Relaxed structures: Bi2Sb2SeTe5

In Bi2Sb2SeTe5, every Bi atom was replaced by Sc, As or In. Each began in the structure of Bi2Sb2SeTe5, and the atoms and the lattice relaxed within its symmetry.

Bi2Sb2SeTe5 (Cm), unstable to distortion according to a learned potential, relaxed in PBE+D3(BJ) (VASP):
{"group": "Cm", "cell": {"a": 15.276, "b": 4.247, "c": 9.574, "beta": 94.45}, "sites": [["Bi", "2a", 0.0249, 0, 0.8061], ["Bi", "2a", 0.4796, 0.5, 0.2069], ["Sb", "2a", 0.2244, 0, 0.1886], ["Sb", "2a", 0.268, 0.5, 0.8027], ["Se", "2a", 0.1445, 0.5, 0.9884], ["Te", "2a", 0.0748, 0.5, 0.3772], ["Te", "2a", 0.1744, 0, 0.6272], ["Te", "2a", 0.3182, 0.5, 0.3665], ["Te", "2a", 0.3633, 0, 0.0008], ["Te", "2a", 0.4278, 0, 0.6355]]}

Sc2Sb2SeTe5 (Cm), relaxed in PBE+D3(BJ) (VASP):
{"group": "Cm", "cell": {"a": 13.918, "b": 3.899, "c": 10.267, "beta": 91.88}, "sites": [["Sb", "2a", 0.2337, 0, 0.2208], ["Sb", "2a", 0.2631, 0.5, 0.7955], ["Sc", "2a", 0.0212, 0, 0.158], ["Sc", "2a", 0.4879, 0.5, 0.8313], ["Se", "2a", 0.1068, 0.5, 0.9728], ["Te", "2a", 0.0714, 0.5, 0.3544], ["Te", "2a", 0.1513, 0, 0.6542], ["Te", "2a", 0.3553, 0.5, 0.346], ["Te", "2a", 0.384, 0, 0.0214], ["Te", "2a", 0.4252, 0, 0.6455]]}

As2Sb2SeTe5 (Cm), unstable to distortion according to a learned potential, relaxed in PBE+D3(BJ) (VASP):
{"group": "Cm", "cell": {"a": 14.54, "b": 4.085, "c": 9.6, "beta": 96.0}, "sites": [["As", "2a", 0.027, 0, 0.7805], ["As", "2a", 0.4736, 0.5, 0.2275], ["Sb", "2a", 0.2181, 0, 0.1748], ["Sb", "2a", 0.2748, 0.5, 0.8168], ["Se", "2a", 0.1356, 0.5, 0.9776], ["Te", "2a", 0.0707, 0.5, 0.3697], ["Te", "2a", 0.1712, 0, 0.6286], ["Te", "2a", 0.3214, 0.5, 0.367], ["Te", "2a", 0.3769, 0, 0.0186], ["Te", "2a", 0.4306, 0, 0.6388]]}

In2Sb2SeTe5 (Cm), relaxed in PBE+D3(BJ) (VASP):
{"group": "Cm", "cell": {"a": 17.444, "b": 4.32, "c": 7.934, "beta": 92.55}, "sites": [["In", "2a", 0.0394, 0, 0.8359], ["In", "2a", 0.4566, 0.5, 0.1512], ["Sb", "2a", 0.2472, 0, 0.2292], ["Sb", "2a", 0.2618, 0.5, 0.7703], ["Se", "2a", 0.3494, 0, 0.981], ["Te", "2a", 0.0419, 0.5, 0.3549], ["Te", "2a", 0.1445, 0.5, 0.0258], ["Te", "2a", 0.1698, 0, 0.597], ["Te", "2a", 0.3356, 0.5, 0.4052], ["Te", "2a", 0.4538, 0, 0.6495]]}

In2Sb2SeTe5 (Cm), held on the lattice of Bi2Sb2SeTe5, relaxed in PBE+D3(BJ) (VASP):
{"group": "Cm", "cell": {"a": 15.275, "b": 4.247, "c": 9.574, "beta": 94.46}, "sites": [["In", "2a", 0.0501, 0, 0.7973], ["In", "2a", 0.4543, 0.5, 0.2154], ["Sb", "2a", 0.2204, 0, 0.1996], ["Sb", "2a", 0.2723, 0.5, 0.7986], ["Se", "2a", 0.1419, 0.5, 0.9755], ["Te", "2a", 0.0612, 0.5, 0.3275], ["Te", "2a", 0.1883, 0, 0.6173], ["Te", "2a", 0.3067, 0.5, 0.3777], ["Te", "2a", 0.3618, 0, 0.0111], ["Te", "2a", 0.443, 0, 0.6799]]}
